Relaxed structures: FeIn2S4

In FeIn2S4, one S atom in 16 was replaced by N, Se or Br. All runs used one cell of 28 atoms, in which the atoms and the lattice relaxed.

FeIn2S4 (I41/amd), spin-polarized, relaxed in PBEsol:
{"group": "I4_1/amd", "origin": 2, "cell": {"a": 7.423, "c": 10.503}, "sites": [["Fe", "4a", 0, 0.25, 0.875], ["In", "8d", 0, 0, 0.5], ["S", "16h", 0, 0.0008, 0.2505]]}

N substituting for S in FeIn2S4 (I41/amd), 1 in 16, spin-polarized, relaxed in PBEsol:
28
Lattice="5.1772 -0.0273 5.1772 5.2095 0 -5.2095 -0.0272 10.4148 -0.0272" pbc="T T T"
S 3.914 6.52 -3.885
Fe 2.664 7.858 -2.546
In 3.843 1.185 -1.366
S 6.483 1.303 -1.34
S 3.86 3.828 -1.349
S 1.324 6.52 -1.295
S 6.519 6.514 -1.305
In 6.711 9.143 -1.322
S 4.005 9.072 -1.204
Fe 5.159 5.201 -0.051
S 9.069 1.207 1.179
In 9.07 3.851 1.217
S 1.216 9.12 1.216
S 3.87 1.303 1.274
In 6.478 1.29 1.268
S 1.282 3.919 1.282
S 6.47 3.888 1.26
In 1.317 6.54 1.317
S 3.905 6.514 1.31
S 6.51 9.094 1.3
In 3.888 9.143 1.501
Fe 2.6 2.63 2.6
N 3.735 9.004 3.735
S 6.389 1.207 3.859
In 6.427 3.851 3.86
S 3.859 4.017 3.859
In 3.933 6.797 3.933
Fe 4.863 10.086 4.863

Se substituting for S in FeIn2S4 (I41/amd), 1 in 16, spin-polarized, relaxed in PBEsol:
28
Lattice="5.2695 0.0081 5.2695 5.2626 0 -5.2626 0.008 10.5352 0.008" pbc="T T T"
S 3.939 1.345 -3.917
In 3.947 3.958 -3.935
S 1.345 1.345 -1.324
In 3.961 1.345 -1.302
S 6.573 1.314 -1.307
In 1.328 3.958 -1.316
S 3.95 3.96 -1.312
S 6.577 6.581 -1.323
S 3.941 9.235 -1.321
In 6.548 9.208 -1.309
Fe 5.27 5.265 0.007
Fe 0.084 0.091 0.084
S 3.955 1.314 1.31
In 6.579 1.317 1.317
S 6.59 3.945 1.327
S 1.311 3.953 1.311
In 1.311 6.576 1.311
S 3.94 6.581 1.315
S 9.218 6.577 1.317
S 1.34 9.207 1.34
In 3.954 9.208 1.285
S 6.578 9.226 1.316
Fe 2.632 2.632 2.632
Fe 7.895 7.898 2.633
In 3.939 6.534 3.939
S 3.963 3.936 3.963
S 6.579 6.577 3.955
Se 3.99 9.245 3.99

Br substituting for S in FeIn2S4 (I41/amd), 1 in 16, spin-polarized, relaxed in PBEsol:
28
Lattice="5.2812 0.0202 5.2812 5.2678 0 -5.2678 0.0202 10.5556 0.0202" pbc="T T T"
S 3.961 1.37 -3.877
In 3.96 3.974 -3.917
S 3.874 9.259 -1.394
S 6.607 1.282 -1.289
S 1.391 1.37 -1.306
In 3.995 1.407 -1.272
In 1.351 3.974 -1.308
S 3.981 4.018 -1.287
S 6.603 6.622 -1.322
In 6.439 9.215 -1.312
Fe 5.307 5.307 0.039
Fe 0.194 0.199 0.194
In 3.956 9.215 1.171
S 3.978 1.282 1.339
In 6.607 1.331 1.339
S 1.324 3.963 1.324
S 6.613 3.966 1.345
In 1.303 6.583 1.303
S 3.946 6.622 1.335
S 9.227 6.615 1.278
S 6.571 9.248 1.303
S 1.394 9.232 1.394
Fe 2.626 2.603 2.626
Fe 7.865 7.888 2.597
In 3.921 6.4 3.921
S 3.978 3.859 3.978
S 6.546 6.615 3.959
Br 4.089 9.345 4.089
